Relaxed structures: Mn3Co

In Mn3Co, every Co atom was replaced by Pd or Ir. Each began in the structure of Mn3Co, and the atoms and the lattice relaxed within its symmetry.

Mn3Pd (I4/mmm), held on the lattice of Mn3Co, relaxed in PBEsol (VASP):
{"group": "I4/mmm", "cell": {"a": 3.443, "c": 13.728}, "sites": [["Mn", "4c", 0, 0.5, 0], ["Mn", "4d", 0, 0.5, 0.25], ["Mn", "4e", 0, 0, 0.1289], ["Pd", "4e", 0, 0, 0.3757]]}
